Relaxed structures: Ta5Nb4

In Ta5Nb4, a fraction x of the Ta atoms was replaced by Ti. Every composition used one cell of 9 atoms with 5 of these sites, and the atoms and the lattice relaxed.

Ta5Nb4 (Fmmm), relaxed in r2SCAN+D3(BJ):
{"group": "Fmmm", "cell": {"a": 4.646, "b": 9.867, "c": 13.953}, "sites": [["Nb", "16m", 0, 0.169, 0.1653], ["Ta", "4a", 0, 0, 0], ["Ta", "8h", 0, 0.1645, 0.5], ["Ta", "8i", 0, 0, 0.3302]]}

Ta4TiNb4 (Fmmm), relaxed in PBEsol:
{"group": "Fmmm", "cell": {"a": 4.621, "b": 9.784, "c": 13.911}, "sites": [["Nb", "16m", 0, 0.1688, 0.1657], ["Ta", "8h", 0, 0.1669, 0.5], ["Ta", "8i", 0, 0, 0.3327], ["Ti", "4a", 0, 0, 0]]}

Ta4TiNb4 (Fmmm), relaxed in r2SCAN+D3(BJ):
{"group": "Fmmm", "cell": {"a": 4.632, "b": 9.83, "c": 13.943}, "sites": [["Nb", "16m", 0, 0.1692, 0.1656], ["Ta", "8h", 0, 0.1662, 0.5], ["Ta", "8i", 0, 0, 0.3322], ["Ti", "4a", 0, 0, 0]]}

Ta4TiNb4 (Fmmm), relaxed in HSE06:
{"group": "Fmmm", "cell": {"a": 4.631, "b": 9.872, "c": 14.066}, "sites": [["Nb", "16m", 0, 0.1701, 0.1656], ["Ta", "8h", 0, 0.1673, 0.5], ["Ta", "8i", 0, 0, 0.3326], ["Ti", "4a", 0, 0, 0]]}

Ta2Ti3Nb4 (Fmmm), relaxed in PBEsol:
{"group": "Fmmm", "cell": {"a": 4.628, "b": 9.624, "c": 13.881}, "sites": [["Nb", "16m", 0, 0.1719, 0.1658], ["Ta", "8h", 0, 0.1668, 0.5], ["Ti", "4a", 0, 0, 0], ["Ti", "8i", 0, 0, 0.3301]]}

Ta2Ti3Nb4 (Fmmm), relaxed in r2SCAN+D3(BJ):
{"group": "Fmmm", "cell": {"a": 4.649, "b": 9.626, "c": 13.964}, "sites": [["Nb", "16m", 0, 0.1729, 0.1658], ["Ta", "8h", 0, 0.1661, 0.5], ["Ti", "4a", 0, 0, 0], ["Ti", "8i", 0, 0, 0.3298]]}

Ta2Ti3Nb4 (Fmmm), relaxed in HSE06:
{"group": "Fmmm", "cell": {"a": 4.696, "b": 9.62, "c": 14.078}, "sites": [["Nb", "16m", 0, 0.1767, 0.1663], ["Ta", "8h", 0, 0.1627, 0.5], ["Ti", "4a", 0, 0, 0], ["Ti", "8i", 0, 0, 0.329]]}

TaTi4Nb4 (Fmm2), relaxed in PBEsol:
{"group": "Fmm2", "cell": {"a": 4.563, "b": 13.843, "c": 9.704}, "sites": [["Nb", "8c", 0, 0.1631, 0.8279], ["Nb", "8c", 0, 0.1668, 0.1733], ["Ta", "4a", 0, 0, 0.6588], ["Ti", "4a", 0, 0, 0.0055], ["Ti", "4a", 0, 0, 0.3345], ["Ti", "8c", 0, 0.1715, 0.4994]]}

TaTi4Nb4 (Fmm2), relaxed in r2SCAN+D3(BJ):
{"group": "Fmm2", "cell": {"a": 4.581, "b": 13.913, "c": 9.723}, "sites": [["Nb", "8c", 0, 0.1625, 0.1732], ["Nb", "8c", 0, 0.1672, 0.8252], ["Ta", "4a", 0, 0, 0.3433], ["Ti", "4a", 0, 0, 0.6646], ["Ti", "4a", 0, 0, 0.9937], ["Ti", "8c", 0, 0.1712, 0.5008]]}

TaTi4Nb4 (Fmm2), relaxed in HSE06:
{"group": "Fmm2", "cell": {"a": 4.611, "b": 14.043, "c": 9.751}, "sites": [["Nb", "8c", 0, 0.1622, 0.824], ["Nb", "8c", 0, 0.1691, 0.1783], ["Ta", "4a", 0, 0, 0.6522], ["Ti", "4a", 0, 0, 0.0107], ["Ti", "4a", 0, 0, 0.3374], ["Ti", "8c", 0, 0.1711, 0.4975]]}

Ti5Nb4 (Fmmm), relaxed in PBEsol:
{"group": "Fmmm", "cell": {"a": 4.511, "b": 9.764, "c": 13.801}, "sites": [["Nb", "16m", 0, 0.1722, 0.1642], ["Ti", "4a", 0, 0, 0], ["Ti", "8h", 0, 0.1616, 0.5], ["Ti", "8i", 0, 0, 0.3282]]}

Ti5Nb4 (Fmmm), relaxed in r2SCAN+D3(BJ):
{"group": "Fmmm", "cell": {"a": 4.516, "b": 9.833, "c": 13.842}, "sites": [["Nb", "16m", 0, 0.173, 0.1637], ["Ti", "4a", 0, 0, 0], ["Ti", "8h", 0, 0.1605, 0.5], ["Ti", "8i", 0, 0, 0.3285]]}

Ti5Nb4 (Fmmm), relaxed in HSE06:
{"group": "Fmmm", "cell": {"a": 4.457, "b": 10.005, "c": 14.044}, "sites": [["Nb", "16m", 0, 0.1758, 0.1627], ["Ti", "4a", 0, 0, 0], ["Ti", "8h", 0, 0.1578, 0.5], ["Ti", "8i", 0, 0, 0.3312]]}
